Relaxed structures: Y3GaAs4

In Y3GaAs4 at 8 GPa, every Ga atom was replaced by B or Al. Each began in the structure of Y3GaAs4, and the atoms and the lattice relaxed at 8 GPa within its symmetry.

Y3GaAs4 (P3m1), at 8 GPa, relaxed in PBE (VASP):
{"group": "P3m1", "cell": {"a": 4.644, "c": 11.185}, "sites": [["As", "1b", "1/3", "2/3", 0.2268], ["As", "1b", "1/3", "2/3", 0.7216], ["As", "1c", "2/3", "1/3", 0.4641], ["As", "1c", "2/3", "1/3", 0.9653], ["Ga", "1b", "1/3", "2/3", 0.4848], ["Y", "1b", "1/3", "2/3", 0.9705], ["Y", "1c", "2/3", "1/3", 0.2138], ["Y", "1c", "2/3", "1/3", 0.7132]]}

Y3BAs4 (P3m1), at 8 GPa, relaxed in PBE (VASP):
{"group": "P3m1", "cell": {"a": 4.567, "c": 11.161}, "sites": [["As", "1b", "1/3", "2/3", 0.2247], ["As", "1b", "1/3", "2/3", 0.7198], ["As", "1c", "2/3", "1/3", 0.458], ["As", "1c", "2/3", "1/3", 0.9511], ["B", "1b", "1/3", "2/3", 0.5386], ["Y", "1b", "1/3", "2/3", 0.9682], ["Y", "1c", "2/3", "1/3", 0.2036], ["Y", "1c", "2/3", "1/3", 0.696]]}

Y3AlAs4 (P3m1), at 8 GPa, relaxed in PBE (VASP) (doubtful: the cell's symmetry or starting geometry may have kept it from a lower structure):
{"group": "P3m1", "cell": {"a": 4.647, "c": 11.017}, "sites": [["Al", "1b", "1/3", "2/3", 0.47], ["As", "1b", "1/3", "2/3", 0.2293], ["As", "1b", "1/3", "2/3", 0.7108], ["As", "1c", "2/3", "1/3", 0.47], ["As", "1c", "2/3", "1/3", 0.97], ["Y", "1b", "1/3", "2/3", 0.97], ["Y", "1c", "2/3", "1/3", 0.2218], ["Y", "1c", "2/3", "1/3", 0.7182]]}
